Relaxed structures: Au12Ag3Al

In Au12Ag3Al, one Au atom in 24 (site 2 of 5) was replaced by In or Hg. All runs used one cell of 32 atoms, in which the atoms and the lattice relaxed.

Au12Ag3Al (P4/mmm), relaxed in r2SCAN:
{"group": "P4/mmm", "cell": {"a": 4.136, "c": 16.146}, "sites": [["Ag", "1a", 0, 0, 0], ["Ag", "2g", 0, 0, 0.2516], ["Al", "1b", 0, 0, 0.5], ["Au", "1c", 0.5, 0.5, 0], ["Au", "1d", 0.5, 0.5, 0.5], ["Au", "2h", 0.5, 0.5, 0.2523], ["Au", "4i", 0, 0.5, 0.126], ["Au", "4i", 0, 0.5, 0.3802]]}

Au12Ag3Al (P4/mmm), relaxed in PBEsol:
{"group": "P4/mmm", "cell": {"a": 4.096, "c": 15.987}, "sites": [["Ag", "1a", 0, 0, 0], ["Ag", "2g", 0, 0, 0.2508], ["Al", "1b", 0, 0, 0.5], ["Au", "1c", 0.5, 0.5, 0], ["Au", "1d", 0.5, 0.5, 0.5], ["Au", "2h", 0.5, 0.5, 0.2518], ["Au", "4i", 0, 0.5, 0.1256], ["Au", "4i", 0, 0.5, 0.3792]]}

Au12Ag3Al (P4/mmm), relaxed in r2SCAN+D3(BJ):
{"group": "P4/mmm", "cell": {"a": 4.109, "c": 16.049}, "sites": [["Ag", "1a", 0, 0, 0], ["Ag", "2g", 0, 0, 0.2515], ["Al", "1b", 0, 0, 0.5], ["Au", "1c", 0.5, 0.5, 0], ["Au", "1d", 0.5, 0.5, 0.5], ["Au", "2h", 0.5, 0.5, 0.2522], ["Au", "4i", 0, 0.5, 0.1259], ["Au", "4i", 0, 0.5, 0.38]]}

In substituting for Au (site 2 of 5) in Au12Ag3Al (P4/mmm), 1 in 24, relaxed in r2SCAN:
{"group": "I4/mmm", "cell": {"a": 5.955, "c": 31.426}, "sites": [["Ag", "4d", 0, 0.5, 0.25], ["Ag", "8g", 0, 0.5, 0.1242], ["Al", "4c", 0, 0.5, 0], ["Au", "2b", 0, 0, 0.5], ["Au", "4e", 0, 0, 0.1244], ["Au", "4e", 0, 0, 0.2501], ["Au", "4e", 0, 0, 0.3755], ["Au", "16m", 0.2497, 0.2497, 0.1872], ["Au", "16m", 0.25, 0.25, 0.4403], ["In", "2a", 0, 0, 0]]}

In substituting for Au (site 2 of 5) in Au12Ag3Al (P4/mmm), 1 in 24, relaxed in PBEsol:
{"group": "I4/mmm", "cell": {"a": 5.894, "c": 31.152}, "sites": [["Ag", "4d", 0, 0.5, 0.25], ["Ag", "8g", 0, 0.5, 0.1247], ["Al", "4c", 0, 0.5, 0], ["Au", "2b", 0, 0, 0.5], ["Au", "4e", 0, 0, 0.1245], ["Au", "4e", 0, 0, 0.2501], ["Au", "4e", 0, 0, 0.3751], ["Au", "16m", 0.2496, 0.2496, 0.4396], ["Au", "16m", 0.2497, 0.2497, 0.1874], ["In", "2a", 0, 0, 0]]}

In substituting for Au (site 2 of 5) in Au12Ag3Al (P4/mmm), 1 in 24, relaxed in r2SCAN+D3(BJ):
{"group": "I4/mmm", "cell": {"a": 5.915, "c": 31.246}, "sites": [["Ag", "4d", 0, 0.5, 0.25], ["Ag", "8g", 0, 0.5, 0.1243], ["Al", "4c", 0, 0.5, 0], ["Au", "2b", 0, 0, 0.5], ["Au", "4e", 0, 0, 0.1244], ["Au", "4e", 0, 0, 0.2501], ["Au", "4e", 0, 0, 0.3755], ["Au", "16m", 0.2497, 0.2497, 0.1872], ["Au", "16m", 0.25, 0.25, 0.0598], ["In", "2a", 0, 0, 0]]}

Hg substituting for Au (site 2 of 5) in Au12Ag3Al (P4/mmm), 1 in 24, relaxed in r2SCAN:
{"group": "I4/mmm", "cell": {"a": 5.912, "c": 31.861}, "sites": [["Ag", "4d", 0, 0.5, 0.25], ["Ag", "8g", 0, 0.5, 0.1245], ["Al", "4c", 0, 0.5, 0], ["Au", "2b", 0, 0, 0.5], ["Au", "4e", 0, 0, 0.124], ["Au", "4e", 0, 0, 0.2501], ["Au", "4e", 0, 0, 0.375], ["Au", "16m", 0.2483, 0.2483, 0.4396], ["Au", "16m", 0.2494, 0.2494, 0.1872], ["Hg", "2a", 0, 0, 0]]}

Hg substituting for Au (site 2 of 5) in Au12Ag3Al (P4/mmm), 1 in 24, relaxed in PBEsol:
{"group": "I4/mmm", "cell": {"a": 5.853, "c": 31.534}, "sites": [["Ag", "4d", 0, 0.5, 0.25], ["Ag", "8g", 0, 0.5, 0.1248], ["Al", "4c", 0, 0.5, 0], ["Au", "2b", 0, 0, 0.5], ["Au", "4e", 0, 0, 0.1243], ["Au", "4e", 0, 0, 0.2501], ["Au", "4e", 0, 0, 0.3749], ["Au", "16m", 0.2485, 0.2485, 0.4391], ["Au", "16m", 0.2495, 0.2495, 0.1874], ["Hg", "2a", 0, 0, 0]]}

Hg substituting for Au (site 2 of 5) in Au12Ag3Al (P4/mmm), 1 in 24, relaxed in r2SCAN+D3(BJ):
{"group": "I4/mmm", "cell": {"a": 5.872, "c": 31.664}, "sites": [["Ag", "4d", 0, 0.5, 0.25], ["Ag", "8g", 0, 0.5, 0.1245], ["Al", "4c", 0, 0.5, 0], ["Au", "2b", 0, 0, 0.5], ["Au", "4e", 0, 0, 0.124], ["Au", "4e", 0, 0, 0.2501], ["Au", "4e", 0, 0, 0.3751], ["Au", "16m", 0.2485, 0.2485, 0.4395], ["Au", "16m", 0.2495, 0.2495, 0.1872], ["Hg", "2a", 0, 0, 0]]}
